Crystal record: WTiMoS6 (Cm)

The starting structure is that of MoS2 (R3m), with 1/3 of the Mo replaced by W and 1/3 of the Mo replaced by Ti in one ordered arrangement.

How was it computed?
Structure relaxed by PBE+D3(BJ) in the program VASP.

Computing times, on virtual CPUs of a shared server
Method | k-points | One run
PBE+D3(BJ) (VASP) | 10×5×10 | 2.8 min on 4 CPUs
One run is the wall time to compute the 9-atom cell from scratch, at fixed geometry with those k-points, plus any analysis of its bands, orbitals and charges, which differs between methods.

Spin-orbit coupling is left out of the properties listed below, though the crystal holds W. The formation energy's elemental references include the S8 molecule.

Where are the atoms?
data_WTiMoS6
_symmetry_space_group_name_H-M 'Cm'
_symmetry_Int_Tables_number 8
_cell_length_a 14.97
_cell_length_b 3.19
_cell_length_c 6.956
_cell_angle_alpha 90
_cell_angle_beta 109.57
_cell_angle_gamma 90
loop_
_atom_site_label
_atom_site_fract_x
_atom_site_fract_y
_atom_site_fract_z
S1 0.3839 0 0.0295
S2 0.5005 0 0.7394
S3 0.0559 0 0.3658
S4 0.1695 0 0.0822
S5 0.7189 0 0.7091
S6 0.8401 0 0.4082
Ti1 0.9955 0 0.9896
Mo1 0.3293 0 0.6586
W1 0.6746 0 0.3476

What does the calculation predict?
Property | PBE+D3(BJ)
Band gap (eV) | 0.09
Formation energy (eV/atom) | −1.047
Volume per atom (Å³) | 17.39